Relaxed structures: Ta2NbW5

Films of Ta2NbW5 with (100) faces were cut to different thicknesses. Each has the bulk's composition, and bare surfaces. Indices refer to the conventional cell of the ordered crystal (I4/mmm). On the tetragonal axes of the simpler crystal in which Nb and W aren't told apart, (100) is of the type {110}. The in-plane lattice was held at the bulk's, and all atoms relaxed.

Ta2NbW5 (I4/mmm), relaxed in PBEsol:
{"group": "I4/mmm", "cell": {"a": 4.516, "c": 12.768}, "sites": [["Nb", "2a", 0, 0, 0], ["Ta", "4e", 0, 0, 0.2499], ["W", "2b", 0, 0, 0.5], ["W", "8g", 0, 0.5, 0.1234]]}

The (100) surface of Ta2NbW5 (I4/mmm), 4.5 Å film, relaxed in r2SCAN:
16
Lattice="12.8476 0 0 0 4.5387 0 0 0 15.2581" pbc="T T F"
Nb 6.424 2.269 6.36
W 4.772 0 6.525
W 8.076 0 6.525
Ta 3.155 2.269 6.542
Ta 9.692 2.269 6.542
W 1.523 0 6.664
W 11.324 0 6.664
W 0 2.269 6.77
W 6.424 0 8.489
W 4.9 2.269 8.594
W 7.947 2.269 8.594
Ta 3.269 0 8.717
Ta 9.579 0 8.717
W 1.652 2.269 8.733
W 11.196 2.269 8.733
Nb 0 0 8.899

The (100) surface of Ta2NbW5 (I4/mmm), 4.5 Å film, relaxed in PBEsol:
16
Lattice="12.768 0 0 0 4.5161 0 0 0 15.2581" pbc="T T F"
Nb 6.384 2.258 6.389
W 4.744 0 6.538
W 8.024 0 6.538
Ta 3.138 2.258 6.543
Ta 9.63 2.258 6.543
W 1.518 0 6.674
W 11.25 0 6.674
W 0 2.258 6.758
W 6.384 0 8.5
W 4.866 2.258 8.584
W 7.902 2.258 8.584
Ta 3.246 0 8.715
Ta 9.522 0 8.715
W 1.64 2.258 8.72
W 11.128 2.258 8.72
Nb 0 0 8.869

The (100) surface of Ta2NbW5 (I4/mmm), 6.8 Å film, relaxed in r2SCAN:
24
Lattice="12.8476 0 0 0 4.5387 0 0 0 17.5162" pbc="T T F"
W 1.555 0 6.536
W 11.292 0 6.536
Ta 3.2 2.269 6.496
Nb 6.424 2.269 6.485
Ta 9.647 2.269 6.496
W 4.827 0 6.559
W 8.02 0 6.559
W 0 2.269 6.593
Nb 0 0 8.758
Ta 3.206 0 8.758
W 6.424 0 8.758
Ta 9.641 0 8.758
W 1.599 2.269 8.758
W 4.837 2.269 8.758
W 8.011 2.269 8.758
W 11.249 2.269 8.758
W 0 2.269 10.923
W 1.555 0 10.98
W 4.827 0 10.958
W 8.02 0 10.958
W 11.292 0 10.98
Ta 3.2 2.269 11.02
Nb 6.424 2.269 11.031
Ta 9.647 2.269 11.02

The (100) surface of Ta2NbW5 (I4/mmm), 6.8 Å film, relaxed in PBEsol:
24
Lattice="12.768 0 0 0 4.5161 0 0 0 17.5162" pbc="T T F"
Ta 3.18 2.258 6.507
Nb 6.384 2.258 6.508
Ta 9.588 2.258 6.507
W 1.546 0 6.552
W 4.798 0 6.574
W 7.97 0 6.574
W 11.222 0 6.552
W 0 2.258 6.604
Nb 0 0 8.758
Ta 3.187 0 8.758
W 6.384 0 8.758
Ta 9.581 0 8.758
W 1.592 2.258 8.758
W 4.805 2.258 8.758
W 7.963 2.258 8.758
W 11.176 2.258 8.758
W 4.798 0 10.943
W 7.97 0 10.943
W 0 2.258 10.912
W 1.546 0 10.964
W 11.222 0 10.964
Ta 3.18 2.258 11.009
Nb 6.384 2.258 11.008
Ta 9.588 2.258 11.009

The (100) surface of Ta2NbW5 (I4/mmm), 9.0 Å film, relaxed in r2SCAN:
32
Lattice="12.8476 0 0 0 4.5387 0 0 0 19.7744" pbc="T T F"
Nb 6.424 2.269 6.437
W 4.818 0 6.549
W 8.03 0 6.549
Ta 3.185 2.269 6.508
Ta 9.663 2.269 6.508
W 1.551 0 6.558
W 11.297 0 6.558
W 0 2.269 6.636
Ta 3.206 0 8.744
W 6.424 0 8.694
Ta 9.642 0 8.744
W 4.836 2.269 8.714
W 8.012 2.269 8.714
Nb 0 0 8.799
W 1.592 2.269 8.767
W 11.256 2.269 8.767
W 4.832 0 11.008
W 8.015 0 11.008
Ta 3.218 2.269 11.03
Nb 6.424 2.269 10.976
Ta 9.63 2.269 11.03
W 1.588 0 11.06
W 11.259 0 11.06
W 0 2.269 11.08
W 6.424 0 13.138
W 1.606 2.269 13.226
W 4.873 2.269 13.216
W 7.975 2.269 13.216
W 11.242 2.269 13.226
Nb 0 0 13.337
Ta 3.239 0 13.266
Ta 9.609 0 13.266

The (100) surface of Ta2NbW5 (I4/mmm), 9.0 Å film, relaxed in PBEsol:
32
Lattice="12.768 0 0 0 4.5161 0 0 0 19.7744" pbc="T T F"
Ta 3.166 2.258 6.525
Nb 6.384 2.258 6.469
Ta 9.602 2.258 6.525
W 1.543 0 6.582
W 4.788 0 6.57
W 7.98 0 6.57
W 11.225 0 6.582
W 0 2.258 6.65
W 6.384 0 8.705
W 4.804 2.258 8.724
W 7.964 2.258 8.724
Nb 0 0 8.803
Ta 3.187 0 8.751
Ta 9.581 0 8.751
W 1.584 2.258 8.773
W 11.184 2.258 8.773
W 4.8 0 11.002
W 7.968 0 11.002
Ta 3.197 2.258 11.023
Nb 6.384 2.258 10.972
Ta 9.571 2.258 11.023
W 1.58 0 11.051
W 11.188 0 11.051
W 0 2.258 11.069
W 6.384 0 13.125
Ta 3.218 0 13.249
Ta 9.55 0 13.249
W 1.596 2.258 13.204
W 4.841 2.258 13.193
W 7.927 2.258 13.193
W 11.172 2.258 13.204
Nb 0 0 13.305

The (100) surface of Ta2NbW5 (I4/mmm), 11.3 Å film, relaxed in r2SCAN:
40
Lattice="12.8476 0 0 0 4.5387 0 0 0 22.0325" pbc="T T F"
Nb 6.424 2.269 6.445
W 1.558 0 6.536
W 4.827 0 6.544
W 8.021 0 6.544
W 11.289 0 6.536
Ta 3.196 2.269 6.496
Ta 9.652 2.269 6.496
W 0 2.269 6.601
Ta 3.211 0 8.742
W 6.424 0 8.726
Ta 9.636 0 8.742
W 1.594 2.269 8.745
W 4.842 2.269 8.724
W 8.006 2.269 8.724
W 11.253 2.269 8.745
Nb 0 0 8.762
W 1.595 0 11.016
W 4.845 0 11.016
W 8.003 0 11.016
W 11.253 0 11.016
W 0 2.269 11.016
Ta 3.223 2.269 11.016
Nb 6.424 2.269 11.016
Ta 9.624 2.269 11.016
Nb 0 0 13.271
Ta 3.211 0 13.29
W 6.424 0 13.306
Ta 9.636 0 13.29
W 1.594 2.269 13.288
W 4.842 2.269 13.309
W 8.006 2.269 13.309
W 11.253 2.269 13.288
W 0 2.269 15.432
W 1.558 0 15.496
W 4.827 0 15.488
W 8.021 0 15.488
W 11.289 0 15.496
Ta 3.196 2.269 15.536
Ta 9.652 2.269 15.536
Nb 6.424 2.269 15.588

The (100) surface of Ta2NbW5 (I4/mmm), 11.3 Å film, relaxed in PBEsol:
40
Lattice="12.768 0 0 0 4.5161 0 0 0 22.0325" pbc="T T F"
Ta 3.175 2.258 6.522
Nb 6.384 2.258 6.485
Ta 9.593 2.258 6.522
W 1.548 0 6.565
W 4.797 0 6.572
W 7.971 0 6.572
W 11.22 0 6.565
W 0 2.258 6.625
W 6.384 0 8.742
W 4.81 2.258 8.739
W 7.958 2.258 8.739
Nb 0 0 8.775
Ta 3.192 0 8.756
Ta 9.576 0 8.756
W 1.586 2.258 8.758
W 11.182 2.258 8.758
W 1.585 0 11.016
W 4.813 0 11.016
W 7.955 0 11.016
W 11.183 0 11.016
W 0 2.258 11.016
Ta 3.202 2.258 11.016
Nb 6.384 2.258 11.016
Ta 9.566 2.258 11.016
Nb 0 0 13.258
Ta 3.192 0 13.277
W 6.384 0 13.291
Ta 9.576 0 13.277
W 1.586 2.258 13.274
W 4.81 2.258 13.293
W 7.958 2.258 13.293
W 11.182 2.258 13.274
W 0 2.258 15.408
W 1.548 0 15.468
W 4.797 0 15.46
W 7.971 0 15.46
W 11.22 0 15.468
Ta 3.175 2.258 15.51
Nb 6.384 2.258 15.548
Ta 9.593 2.258 15.51
